Relaxed structures: BaNi4O8

In BaNi4O8, every Ni atom was replaced by Pd or Pt. Each began in the structure of BaNi4O8, and the atoms and the lattice relaxed within its symmetry.

BaNi4O8 (R-3m), spin-polarized, relaxed in LDA (SIESTA):
{"group": "R-3m", "cell": {"a": 5.582, "c": 18.301}, "sites": [["Ba", "3a", 0, 0, 0], ["Ni", "3b", 0, 0, 0.5], ["Ni", "9d", 0, 0.5, 0.5], ["O", "6c", 0, 0, 0.2194], ["O", "18h", 0.0021, 0.501, 0.7804]]}

BaPd4O8 (R-3m), unstable to distortion according to a learned potential, relaxed in LDA (SIESTA):
{"group": "R-3m", "cell": {"a": 6.163, "c": 17.985}, "sites": [["Ba", "3a", 0, 0, 0], ["O", "6c", 0, 0, 0.2208], ["O", "18h", 0.0056, 0.5028, 0.7781], ["Pd", "3b", 0, 0, 0.5], ["Pd", "9d", 0, 0.5, 0.5]]}

BaPt4O8 (R-3m), unstable to distortion according to a learned potential, relaxed in LDA (SIESTA):
{"group": "R-3m", "cell": {"a": 6.355, "c": 17.093}, "sites": [["Ba", "3a", 0, 0, 0], ["O", "6c", 0, 0, 0.2162], ["O", "18h", 0.0115, 0.5057, 0.223], ["Pt", "3b", 0, 0, 0.5], ["Pt", "9d", 0, 0.5, 0.5]]}

BaPd4O8 (R-3m), held on the lattice of BaNi4O8, relaxed in LDA (SIESTA):
{"group": "R-3m", "cell": {"a": 5.583, "c": 18.303}, "sites": [["Ba", "3a", 0, 0, 0], ["O", "6c", 0, 0, 0.229], ["O", "18h", 0.0196, 0.5098, 0.2322], ["Pd", "3b", 0, 0, 0.5], ["Pd", "9d", 0, 0.5, 0.5]]}
